Tetragonal Cs2K2AuCl3 from first principles

This crystal was derived from K4AuCl3 (Pm-3m) by replacing 50% of the K by Cs in an ordered pattern.

HSE06: hybrid DFT (our DFT code), gave the structure
r2SCAN: meta-GGA DFT (our DFT code), relaxed for itself
r2SCAN+SOC: meta-GGA DFT (our DFT code), relaxed for itself
MACE-MPA-0: machine-learned potential, relaxed for itself

Computing times, on virtual CPUs of a shared AMD EPYC server
Method | k-points | One run
HSE06 (our DFT code) | 4×4×4 | 57 s on 2 CPUs
r2SCAN (our DFT code) | 4×4×4 | 37 s on 1 CPU
r2SCAN+SOC (our DFT code) | 4×4×4 | 41 s on 2 CPUs
N12-SX (VASP) | 3×3×3 | not given
MACE-MPA-0 | n/a | under 1 s on 1 CPU
One run is the wall time to compute the 8-atom cell from scratch, at fixed geometry with those k-points, plus any analysis of its bands, orbitals and charges, which differs between methods. Semilocal runs correct the energies, forces and stresses of N12-SX (VASP) for a coarse k-mesh, and a single run's time leaves them out.

Property | Method and value
Band gap (eV) | HSE06 gives 3.85, r2SCAN gives 3.63, r2SCAN+SOC gives 3.50
Formation energy (eV/atom) | HSE06 gives −1.579, r2SCAN gives −1.704, r2SCAN+SOC gives −1.687, MACE-MPA-0 gives −1.591
Volume per atom (Å³) | HSE06 gives 40.48, r2SCAN gives 39.32, r2SCAN+SOC gives 39.29, MACE-MPA-0 gives 40.04
Bulk modulus (GPa) | MACE-MPA-0 gives 13
Harmonic-mean electron mass (m_e) | r2SCAN gives 0.748
Harmonic-mean hole mass (m_e) | r2SCAN gives 0.98
Shear modulus (GPa) | MACE-MPA-0 gives 5
Debye temperature from elasticity (K) | MACE-MPA-0 gives 124

In HSE06 the gap is indirect. LDA in our DFT code disagrees on the volume per atom, giving 34.92 Å³.

At 0 K, HSE06 finds no imaginary vibration at the zone centre, though PBEsol in the program VASP finds a vibration that is very soft or unstable. Its HSE06 energy of mixing from K4AuCl3 and Cs4AuCl3 in the Pm-3m structure is +27 meV/atom.

Tetragonal, P4/mmm (No. 123), with a = 6.863 Å, c = 6.876 Å
Cl 1b (0, 0, 1/2), 2f (0, 1/2, 0)
Cs 1a (0, 0, 0), 1c (1/2, 1/2, 0)
K 2e (0, 1/2, 1/2)
Au 1d (1/2, 1/2, 1/2)